Relaxed structures: MoO2

In MoO2, a fraction x of the Mo atoms was replaced by W. Every composition used one cell of 12 atoms with 4 of these sites, and the atoms and the lattice relaxed.

MoO2 (Fm-3m), spin-polarized, relaxed in SOGGA (VASP):
{"group": "Fm-3m", "cell": {"a": 4.889}, "sites": [["Mo", "4a", 0, 0, 0], ["O", "8c", 0.25, 0.25, 0.25]]}

MoO2 (Fm-3m), spin-polarized, relaxed in optB88-vdW (VASP):
{"group": "Fm-3m", "cell": {"a": 4.945}, "sites": [["Mo", "4a", 0, 0, 0], ["O", "8c", 0.25, 0.25, 0.25]]}

MoO2 (Fm-3m), spin-polarized, relaxed in HISS (our DFT code):
{"group": "Fm-3m", "cell": {"a": 4.883}, "sites": [["Mo", "4a", 0, 0, 0], ["O", "8c", 0.25, 0.25, 0.25]]}

Mo3WO8 (Pm-3m), spin-polarized, relaxed in PBEsol (our DFT code):
{"group": "Pm-3m", "cell": {"a": 4.898}, "sites": [["Mo", "3c", 0, 0.5, 0.5], ["O", "8g", 0.249, 0.249, 0.249], ["W", "1a", 0, 0, 0]]}

Mo3WO8 (Pm-3m), spin-polarized, relaxed in optB88-vdW (VASP) (doubtful):
{"group": "Pm-3m", "cell": {"a": 4.941}, "sites": [["Mo", "3c", 0, 0.5, 0.5], ["O", "8g", 0.2481, 0.2481, 0.2481], ["W", "1a", 0, 0, 0]]}

Mo3WO8 (Pm-3m), spin-polarized, relaxed in HISS (our DFT code):
{"group": "Pm-3m", "cell": {"a": 4.889}, "sites": [["Mo", "3c", 0, 0.5, 0.5], ["O", "8g", 0.2502, 0.2502, 0.2502], ["W", "1a", 0, 0, 0]]}

Mo3WO8 (Pm-3m), spin-polarized, relaxed in HSE06 (our DFT code):
{"group": "Pm-3m", "cell": {"a": 4.902}, "sites": [["Mo", "3c", 0, 0.5, 0.5], ["O", "8g", 0.2501, 0.2501, 0.2501], ["W", "1a", 0, 0, 0]]}

MoWO4 (P4/mmm), spin-polarized, relaxed in r2SCAN (our DFT code):
{"group": "P4/mmm", "cell": {"a": 3.487, "c": 4.93}, "sites": [["Mo", "1d", 0.5, 0.5, 0.5], ["O", "4i", 0, 0.5, 0.2492], ["W", "1a", 0, 0, 0]]}

MoWO4 (P4/mmm), spin-polarized, relaxed in PBEsol (our DFT code):
{"group": "P4/mmm", "cell": {"a": 3.469, "c": 4.905}, "sites": [["Mo", "1d", 0.5, 0.5, 0.5], ["O", "4i", 0, 0.5, 0.2488], ["W", "1a", 0, 0, 0]]}

MoWO4 (P4/mmm), spin-polarized, relaxed in SOGGA (VASP) (doubtful):
{"group": "P4/mmm", "cell": {"a": 3.462, "c": 4.864}, "sites": [["Mo", "1d", 0.5, 0.5, 0.5], ["O", "4i", 0, 0.5, 0.2452], ["W", "1a", 0, 0, 0]]}

MoWO4 (P4/mmm), spin-polarized, relaxed in optB88-vdW (VASP) (doubtful):
{"group": "P4/mmm", "cell": {"a": 3.482, "c": 4.933}, "sites": [["Mo", "1d", 0.5, 0.5, 0.5], ["O", "4i", 0, 0.5, 0.242], ["W", "1a", 0, 0, 0]]}

MoWO4 (P4/mmm), spin-polarized, relaxed in HISS (our DFT code):
{"group": "P4/mmm", "cell": {"a": 3.461, "c": 4.895}, "sites": [["Mo", "1d", 0.5, 0.5, 0.5], ["O", "4i", 0, 0.5, 0.2502], ["W", "1a", 0, 0, 0]]}

MoWO4 (P4/mmm), spin-polarized, relaxed in HSE06 (our DFT code):
{"group": "P4/mmm", "cell": {"a": 3.47, "c": 4.908}, "sites": [["Mo", "1d", 0.5, 0.5, 0.5], ["O", "4i", 0, 0.5, 0.25], ["W", "1a", 0, 0, 0]]}

MoW3O8 (Pm-3m), spin-polarized, relaxed in PBEsol (our DFT code):
{"group": "Pm-3m", "cell": {"a": 4.911}, "sites": [["Mo", "1b", 0.5, 0.5, 0.5], ["O", "8g", 0.2494, 0.2494, 0.2494], ["W", "3d", 0, 0, 0.5]]}

MoW3O8 (Pm-3m), spin-polarized, relaxed in HISS (our DFT code):
{"group": "Pm-3m", "cell": {"a": 4.901}, "sites": [["Mo", "1b", 0.5, 0.5, 0.5], ["O", "8g", 0.2501, 0.2501, 0.2501], ["W", "3d", 0, 0, 0.5]]}

MoW3O8 (Pm-3m), spin-polarized, relaxed in HSE06 (our DFT code):
{"group": "Pm-3m", "cell": {"a": 4.914}, "sites": [["Mo", "1b", 0.5, 0.5, 0.5], ["O", "8g", 0.25, 0.25, 0.25], ["W", "3d", 0, 0, 0.5]]}

WO2 (Fm-3m), relaxed in SOGGA (VASP):
{"group": "Fm-3m", "cell": {"a": 4.883}, "sites": [["O", "8c", 0.25, 0.25, 0.25], ["W", "4a", 0, 0, 0]]}

WO2 (Fm-3m), relaxed in optB88-vdW (VASP):
{"group": "Fm-3m", "cell": {"a": 4.937}, "sites": [["O", "8c", 0.25, 0.25, 0.25], ["W", "4a", 0, 0, 0]]}
